Relaxed structures: In2AgAu3Sn3

Shear strain was applied to In2AgAu3Sn3 between [11-20] and [0001]. The strain is the decrease of the right angle between them, in hundredths of a radian. Indices refer to the conventional cell of the ordered crystal (P3m1). On the cubic axes of the simpler crystal in which Ag and In aren't told apart, [0001] is of the type <111> and [11-20] is of the type <110>. Only the atoms relaxed in the strained cells.

In2AgAu3Sn3 (P3m1), relaxed in OFR2 (VASP):
{"group": "P3m1", "cell": {"a": 4.635, "c": 11.177}, "sites": [["Ag", "1a", 0, 0, 0.4144], ["Au", "1a", 0, 0, 0.6662], ["Au", "1b", "1/3", "2/3", 0.0049], ["Au", "1c", "2/3", "1/3", 0.3282], ["In", "1b", "1/3", "2/3", 0.7455], ["In", "1c", "2/3", "1/3", 0.0825], ["Sn", "1a", 0, 0, 0.9184], ["Sn", "1b", "1/3", "2/3", 0.2665], ["Sn", "1c", "2/3", "1/3", 0.5734]]}

In2AgAu3Sn3 (P3m1), relaxed in HSE06 (our DFT code):
{"group": "P3m1", "cell": {"a": 4.673, "c": 11.275}, "sites": [["Ag", "1a", 0, 0, 0.4148], ["Au", "1a", 0, 0, 0.6674], ["Au", "1b", "1/3", "2/3", 0.0041], ["Au", "1c", "2/3", "1/3", 0.328], ["In", "1b", "1/3", "2/3", 0.7449], ["In", "1c", "2/3", "1/3", 0.083], ["Sn", "1a", 0, 0, 0.9185], ["Sn", "1b", "1/3", "2/3", 0.2655], ["Sn", "1c", "2/3", "1/3", 0.5738]]}

In2AgAu3Sn3 (P3m1), +2.25% shear strain between [11-20] and [0001], relaxed in r2SCAN (our DFT code):
9
Lattice="2.3338 0.0263 4.0423 2.3338 0.0263 -4.0423 0.1265 11.258 0" pbc="T T T"
Au 2.338 3.722 -1.351
In 2.324 0.959 -1.348
Sn 2.459 6.486 -1.343
Au 4.662 0.103 0
Sn 4.677 3.047 -0.002
In 0.125 8.388 0.003
Ag 2.331 4.693 1.343
Sn 2.459 10.365 1.348
Au 2.468 7.532 1.35

In2AgAu3Sn3 (P3m1), +2.25% shear strain between [11-20] and [0001], relaxed in PBEsol (our DFT code):
9
Lattice="2.3197 0.0261 4.0178 2.3197 0.0261 -4.0178 0.1258 11.1772 0" pbc="T T T"
In 2.307 0.949 -1.339
Au 2.314 3.699 -1.343
Sn 2.455 6.436 -1.334
Au 4.633 0.112 0
Sn 4.64 3.04 -0.003
In 0.134 8.336 0.003
Ag 2.308 4.652 1.334
Au 2.464 7.463 1.343
Sn 2.445 10.285 1.34

In2AgAu3Sn3 (P3m1), +2.25% shear strain between [11-20] and [0001], relaxed in OFR2 (VASP):
9
Lattice="2.3174 0.0261 4.0138 2.3174 0.0261 -4.0138 0.1256 11.178 0" pbc="T T T"
In 2.303 0.949 -1.338
Au 2.314 3.696 -1.343
Sn 2.454 6.435 -1.332
Au 4.625 0.107 0
Sn 4.638 3.032 -0.004
In 0.134 8.334 0.004
Ag 2.307 4.658 1.331
Au 2.463 7.471 1.343
Sn 2.438 10.29 1.339

In2AgAu3Sn3 (P3m1), +2.25% shear strain between [11-20] and [0001], relaxed in HSE06 (our DFT code):
9
Lattice="2.3365 0.0263 4.047 2.3365 0.0263 -4.047 0.1267 11.2749 0" pbc="T T T"
Au 2.351 3.725 -1.352
In 2.327 0.962 -1.35
Sn 2.453 6.497 -1.345
Au 4.668 0.099 -0.001
Sn 4.69 3.047 -0.002
In 0.117 8.398 0.002
Ag 2.344 4.702 1.345
Sn 2.461 10.383 1.349
Au 2.461 7.55 1.352

In2AgAu3Sn3 (P3m1), +4.5% shear strain between [11-20] and [0001], relaxed in r2SCAN (our DFT code):
9
Lattice="2.3338 0.0526 4.0423 2.3338 0.0526 -4.0423 0.253 11.258 0" pbc="T T T"
Au 2.356 3.75 -1.356
In 2.315 0.986 -1.349
Sn 2.571 6.513 -1.334
Au 4.658 0.157 -0.001
Sn 4.697 3.1 -0.007
In 0.238 8.387 0.007
Ag 2.344 4.718 1.335
Sn 2.584 10.391 1.349
Au 2.587 7.555 1.356

In2AgAu3Sn3 (P3m1), +4.5% shear strain between [11-20] and [0001], relaxed in PBEsol (our DFT code):
9
Lattice="2.3197 0.0522 4.0178 2.3197 0.0522 -4.0178 0.2515 11.1772 0" pbc="T T T"
Au 2.323 3.728 -1.355
In 2.298 0.977 -1.341
Sn 2.574 6.462 -1.319
Au 4.628 0.164 -0.001
Sn 4.653 3.093 -0.013
In 0.253 8.335 0.014
Ag 2.315 4.678 1.319
Sn 2.568 10.31 1.341
Au 2.59 7.486 1.356

In2AgAu3Sn3 (P3m1), +4.5% shear strain between [11-20] and [0001], relaxed in OFR2 (VASP):
9
Lattice="2.3174 0.0522 4.0138 2.3174 0.0522 -4.0138 0.2513 11.178 0" pbc="T T T"
Au 2.326 3.724 -1.351
In 2.297 0.976 -1.338
Sn 2.567 6.462 -1.323
Au 4.624 0.161 0.001
Sn 4.653 3.086 -0.01
In 0.249 8.333 0.01
Ag 2.315 4.683 1.32
Au 2.583 7.493 1.349
Sn 2.565 10.314 1.341

In2AgAu3Sn3 (P3m1), +4.5% shear strain between [11-20] and [0001], relaxed in HSE06 (our DFT code):
9
Lattice="2.3365 0.0526 4.047 2.3365 0.0526 -4.047 0.2533 11.2749 0" pbc="T T T"
In 2.319 0.989 -1.351
Au 2.372 3.753 -1.358
Sn 2.562 6.524 -1.336
Au 4.664 0.152 -0.001
Sn 4.712 3.101 -0.007
In 0.228 8.397 0.007
Ag 2.359 4.727 1.337
Au 2.576 7.573 1.358
Sn 2.585 10.409 1.351

In2AgAu3Sn3 (P3m1), +6.75% shear strain between [11-20] and [0001], relaxed in r2SCAN (our DFT code):
9
Lattice="2.3338 0.0788 4.0423 2.3338 0.0788 -4.0423 0.3796 11.258 0" pbc="T T T"
In 2.305 1.013 -1.353
Au 2.383 3.778 -1.364
Sn 2.678 6.541 -1.32
Au 4.652 0.21 -0.003
Sn 4.725 3.157 -0.012
In 0.343 8.386 0.015
Ag 2.366 4.742 1.323
Sn 2.707 10.417 1.349
Au 2.697 7.578 1.366

In2AgAu3Sn3 (P3m1), +6.75% shear strain between [11-20] and [0001], relaxed in PBEsol (our DFT code):
9
Lattice="2.3197 0.0783 4.0178 2.3197 0.0783 -4.0178 0.3773 11.1772 0" pbc="T T T"
Au 2.344 3.757 -1.368
In 2.287 1.004 -1.345
Sn 2.687 6.489 -1.3
Au 4.622 0.217 -0.004
Sn 4.677 3.148 -0.023
In 0.361 8.333 0.026
Ag 2.333 4.702 1.303
Sn 2.691 10.335 1.341
Au 2.704 7.507 1.371

In2AgAu3Sn3 (P3m1), +6.75% shear strain between [11-20] and [0001], relaxed in OFR2 (VASP):
9
Lattice="2.3174 0.0783 4.0138 2.3174 0.0783 -4.0138 0.3769 11.178 0" pbc="T T T"
Au 2.353 3.753 -1.362
In 2.283 1.003 -1.345
Sn 2.676 6.489 -1.301
Au 4.615 0.214 -0.005
Sn 4.682 3.142 -0.019
In 0.354 8.331 0.023
Ag 2.338 4.707 1.305
Sn 2.685 10.341 1.339
Au 2.694 7.516 1.366

In2AgAu3Sn3 (P3m1), +6.75% shear strain between [11-20] and [0001], relaxed in HSE06 (our DFT code):
9
Lattice="2.3365 0.079 4.047 2.3365 0.079 -4.047 0.38 11.2749 0" pbc="T T T"
In 2.309 1.016 -1.355
Au 2.398 3.781 -1.367
Sn 2.67 6.552 -1.321
Au 4.658 0.206 -0.003
Sn 4.74 3.159 -0.013
In 0.334 8.395 0.015
Ag 2.38 4.749 1.324
Au 2.687 7.596 1.368
Sn 2.708 10.436 1.352
